Computed properties of PdIn4 (C2/m)

This crystal was modelled from CuIn4 (C2/m; itself made from In by substitution) by replacing Cu by Pd.

Structure relaxed by PBEsol in the program VASP. Relaxed separately: the machine-learned potential PET-OMat-S.

Computing times, on virtual CPUs of a shared server
Method | k-points | One run
PBEsol (VASP) | 14×14×4 | 3 min on 4 CPUs
PET-OMat-S | n/a | under 1 s on 1 CPU
One run is the wall time to compute the 5-atom cell from scratch, at fixed geometry with those k-points, plus any analysis of its bands, orbitals and charges, which differs between methods.

A machine-learned potential finds that this structure, once disturbed, distorts and gains at least 24 meV per atom. The density of states is a broadened average over interpolated bands, and can be 20% or more from the value at the Fermi level itself.

Property | PBEsol | PET-OMat-S
Formation energy (eV/atom) | −0.142 | −0.148
Volume per atom (Å³) | 22.52 | 24.13
Bulk modulus (GPa) | n/a | 35
Density of states at E_F (states/eV per atom) | 0.37 | n/a

It has no band gap in PBEsol, and the states at the Fermi level are mainly In p, Pd d and In s.

At 0 K, PET-OMat-S finds it unstable, with imaginary vibration in a supercell of 80 atoms (down to 39i cm⁻¹).

{"space_group": "C2/m (No. 12)", "abc_angstrom": [5.6, 3.307, 12.395], "angles": [90, 101.17, 90], "sites": [["Pd", "2b", 0, 0.5, 0], ["In", "4i", 0.114, 0, 0.3892], ["In", "4i", 0.2351, 0, 0.1637]]}